Relaxed structures: HfNbTi2O8

Shear strain was applied to HfNbTi2O8 between [100] and [001]. The strain is the decrease of the right angle between them, in hundredths of a radian. Indices refer to the conventional cell of the ordered crystal (Cmm2). On the tetragonal axes of the simpler crystal in which Nb and Hf aren't told apart, [001] is of the type <001> and [100] is of the type <110>. Only the atoms relaxed in the strained cells.

HfNbTi2O8 (Cmm2), +1.5% shear strain between [100] and [001], spin-polarized, relaxed in PBEsol:
{"group": "Cm", "cell": {"a": 6.623, "b": 6.695, "c": 6.083, "beta": 90.86}, "sites": [["Hf", "2a", 0.4999, 0, 0.9963], ["Nb", "2a", 0.4999, 0.5, 0.2591], ["O", "2a", 0.1981, 0.5, 0.2626], ["O", "2a", 0.1998, 0.5, 0.7389], ["O", "2a", 0.2999, 0, 0.7351], ["O", "2a", 0.3023, 0, 0.259], ["O", "4b", 0.0003, 0.1979, 0.4996], ["O", "4b", 0.4998, 0.3098, 0.9989], ["Ti", "2a", 0.0001, 0, 0.7463], ["Ti", "2a", 0.4999, 0, 0.5055]]}

HfNbTi2O8 (Cmm2), +3% shear strain between [100] and [001], spin-polarized, relaxed in PBEsol:
{"group": "Cm", "cell": {"a": 6.624, "b": 6.695, "c": 6.084, "beta": 91.72}, "sites": [["Hf", "2a", 0.4998, 0, 0.9963], ["Nb", "2a", 0.4997, 0.5, 0.2591], ["O", "2a", 0.1983, 0.5, 0.2643], ["O", "2a", 0.1996, 0.5, 0.7408], ["O", "2a", 0.2996, 0, 0.7332], ["O", "2a", 0.3024, 0, 0.2572], ["O", "4b", 0.0007, 0.1979, 0.4996], ["O", "4b", 0.4996, 0.3098, 0.9989], ["Ti", "2a", 0.0002, 0, 0.7464], ["Ti", "2a", 0.4997, 0, 0.5055]]}

HfNbTi2O8 (Cmm2), +4.5% shear strain between [100] and [001], spin-polarized, relaxed in PBEsol:
{"group": "Cm", "cell": {"a": 6.625, "b": 6.695, "c": 6.085, "beta": 92.58}, "sites": [["Hf", "2a", 0.4997, 0, 0.9963], ["Nb", "2a", 0.4996, 0.5, 0.2592], ["O", "2a", 0.1986, 0.5, 0.2661], ["O", "2a", 0.1996, 0.5, 0.7428], ["O", "2a", 0.2993, 0, 0.7313], ["O", "2a", 0.3024, 0, 0.2553], ["O", "4b", 0.001, 0.198, 0.4995], ["O", "4b", 0.4994, 0.3098, 0.9989], ["Ti", "2a", 0.0003, 0, 0.7465], ["Ti", "2a", 0.4996, 0, 0.5056]]}
